Relaxed structures: ZnC2O4

In ZnC2O4, one Zn atom in 4 was replaced by Ag or Cd. All runs used one cell of 28 atoms, in which the atoms and the lattice relaxed.

ZnC2O4 (P21/c), relaxed in r2SCAN+D3(BJ):
{"group": "P2_1/c", "cell": {"a": 5.338, "b": 5.042, "c": 6.096, "beta": 119.83}, "sites": [["C", "4e", 0.4564, 0.6216, 0.4117], ["O", "4e", 0.2026, 0.7079, 0.3236], ["O", "4e", 0.3555, 0.2169, 0.1307], ["Zn", "2a", 0, 0, 0]]}

ZnC2O4 (P21/c), relaxed in rVV10:
{"group": "P2_1/c", "cell": {"a": 5.408, "b": 5.109, "c": 6.215, "beta": 119.95}, "sites": [["C", "4e", 0.4569, 0.6211, 0.413], ["O", "4e", 0.2037, 0.7078, 0.3249], ["O", "4e", 0.3559, 0.2173, 0.1292], ["Zn", "2a", 0, 0, 0]]}

ZnC2O4 (P21/c), relaxed in r2SCAN+rVV10:
{"group": "P2_1/c", "cell": {"a": 5.33, "b": 5.004, "c": 6.073, "beta": 119.76}, "sites": [["C", "4e", 0.4569, 0.6235, 0.4128], ["O", "4e", 0.2028, 0.7106, 0.3249], ["O", "4e", 0.3542, 0.2213, 0.1284], ["Zn", "2a", 0, 0, 0]]}

Ag substituting for Zn in ZnC2O4 (P21/c), 1 in 4, spin-polarized, relaxed in r2SCAN+D3(BJ):
{"group": "P-1", "cell": {"a": 6.221, "b": 7.368, "c": 7.517, "alpha": 86.37, "beta": 68.85, "gamma": 67.92}, "sites": [["Ag", "1f", 0.5, 0, 0.5], ["C", "2i", 0.084, 0.0386, 0.9179], ["C", "2i", 0.0856, 0.54, 0.4199], ["C", "2i", 0.4088, 0.8308, 0.2013], ["C", "2i", 0.4178, 0.3365, 0.7199], ["O", "2i", 0.1255, 0.6805, 0.4676], ["O", "2i", 0.13, 0.1786, 0.9593], ["O", "2i", 0.1608, 0.9541, 0.7541], ["O", "2i", 0.1716, 0.4578, 0.253], ["O", "2i", 0.3159, 0.0022, 0.2788], ["O", "2i", 0.3247, 0.5061, 0.8038], ["O", "2i", 0.3733, 0.7816, 0.061], ["O", "2i", 0.3788, 0.2984, 0.5771], ["Zn", "1e", 0.5, 0.5, 0], ["Zn", "2i", 0.0061, 0.2495, 0.2452]]}

Ag substituting for Zn in ZnC2O4 (P21/c), 1 in 4, spin-polarized, relaxed in rVV10:
{"group": "P-1", "cell": {"a": 6.343, "b": 7.452, "c": 7.611, "alpha": 86.23, "beta": 68.8, "gamma": 67.91}, "sites": [["Ag", "1f", 0.5, 0, 0.5], ["C", "2i", 0.0819, 0.0394, 0.9183], ["C", "2i", 0.0842, 0.5402, 0.4203], ["C", "2i", 0.4113, 0.8295, 0.2013], ["C", "2i", 0.4187, 0.3372, 0.7197], ["O", "2i", 0.124, 0.681, 0.4667], ["O", "2i", 0.128, 0.1794, 0.959], ["O", "2i", 0.1572, 0.957, 0.7542], ["O", "2i", 0.17, 0.4586, 0.2535], ["O", "2i", 0.319, 0.0006, 0.2788], ["O", "2i", 0.3261, 0.5067, 0.8032], ["O", "2i", 0.376, 0.7825, 0.0604], ["O", "2i", 0.3805, 0.3003, 0.5768], ["Zn", "1e", 0.5, 0.5, 0], ["Zn", "2i", 0.0069, 0.2484, 0.2455]]}

Ag substituting for Zn in ZnC2O4 (P21/c), 1 in 4, spin-polarized, relaxed in r2SCAN+rVV10:
{"group": "P-1", "cell": {"a": 6.199, "b": 7.33, "c": 7.488, "alpha": 85.93, "beta": 68.75, "gamma": 67.85}, "sites": [["Ag", "1f", 0.5, 0, 0.5], ["C", "2i", 0.0827, 0.0399, 0.917], ["C", "2i", 0.0846, 0.5414, 0.4192], ["C", "2i", 0.4099, 0.8318, 0.1997], ["C", "2i", 0.419, 0.3368, 0.7187], ["O", "2i", 0.1235, 0.6833, 0.4662], ["O", "2i", 0.1275, 0.1818, 0.9574], ["O", "2i", 0.159, 0.9557, 0.7528], ["O", "2i", 0.1704, 0.4596, 0.2517], ["O", "2i", 0.317, 0.004, 0.2766], ["O", "2i", 0.3254, 0.5072, 0.8023], ["O", "2i", 0.376, 0.7832, 0.0579], ["O", "2i", 0.3818, 0.2995, 0.5742], ["Zn", "1e", 0.5, 0.5, 0], ["Zn", "2i", 0.0056, 0.2504, 0.2447]]}

Cd substituting for Zn in ZnC2O4 (P21/c), 1 in 4, relaxed in r2SCAN+D3(BJ):
{"group": "P-1", "cell": {"a": 6.169, "b": 7.442, "c": 7.469, "alpha": 85.73, "beta": 68.75, "gamma": 67.47}, "sites": [["C", "2i", 0.0826, 0.5416, 0.4187], ["C", "2i", 0.0858, 0.0382, 0.9184], ["C", "2i", 0.41, 0.8252, 0.203], ["C", "2i", 0.4161, 0.3449, 0.7166], ["Cd", "1f", 0.5, 0, 0.5], ["O", "2i", 0.1139, 0.6861, 0.4646], ["O", "2i", 0.1312, 0.1763, 0.9603], ["O", "2i", 0.1669, 0.955, 0.7526], ["O", "2i", 0.1721, 0.4588, 0.2519], ["O", "2i", 0.3181, 0.9947, 0.2818], ["O", "2i", 0.3205, 0.5114, 0.8053], ["O", "2i", 0.3733, 0.7808, 0.0612], ["O", "2i", 0.3806, 0.3104, 0.5717], ["Zn", "1e", 0.5, 0.5, 0], ["Zn", "2i", 0.0007, 0.2513, 0.2471]]}

Cd substituting for Zn in ZnC2O4 (P21/c), 1 in 4, relaxed in rVV10:
{"group": "P-1", "cell": {"a": 6.283, "b": 7.533, "c": 7.563, "alpha": 85.69, "beta": 68.63, "gamma": 67.46}, "sites": [["C", "2i", 0.0819, 0.5415, 0.4191], ["C", "2i", 0.0847, 0.0384, 0.9188], ["C", "2i", 0.4115, 0.8246, 0.2033], ["C", "2i", 0.4165, 0.3443, 0.7167], ["Cd", "1f", 0.5, 0, 0.5], ["O", "2i", 0.1139, 0.6857, 0.464], ["O", "2i", 0.1302, 0.1764, 0.96], ["O", "2i", 0.1661, 0.9561, 0.7528], ["O", "2i", 0.1713, 0.4592, 0.2522], ["O", "2i", 0.3197, 0.9939, 0.2822], ["O", "2i", 0.3213, 0.5109, 0.8049], ["O", "2i", 0.3746, 0.7814, 0.0615], ["O", "2i", 0.3808, 0.3105, 0.5721], ["Zn", "1e", 0.5, 0.5, 0], ["Zn", "2i", 0.0008, 0.2512, 0.2473]]}

Cd substituting for Zn in ZnC2O4 (P21/c), 1 in 4, relaxed in r2SCAN+rVV10:
{"group": "P-1", "cell": {"a": 6.143, "b": 7.409, "c": 7.442, "alpha": 85.42, "beta": 68.73, "gamma": 67.47}, "sites": [["C", "2i", 0.0816, 0.5428, 0.4181], ["C", "2i", 0.0848, 0.0392, 0.9176], ["C", "2i", 0.4111, 0.826, 0.2018], ["C", "2i", 0.417, 0.3453, 0.7155], ["Cd", "1f", 0.5, 0, 0.5], ["O", "2i", 0.1117, 0.6888, 0.4632], ["O", "2i", 0.1296, 0.1788, 0.9584], ["O", "2i", 0.1654, 0.956, 0.7516], ["O", "2i", 0.1711, 0.46, 0.2507], ["O", "2i", 0.3194, 0.9961, 0.2803], ["O", "2i", 0.3208, 0.5123, 0.8045], ["O", "2i", 0.3756, 0.7822, 0.0586], ["O", "2i", 0.3832, 0.3118, 0.5689], ["Zn", "1e", 0.5, 0.5, 0], ["Zn", "2i", 0.001, 0.2516, 0.2467]]}
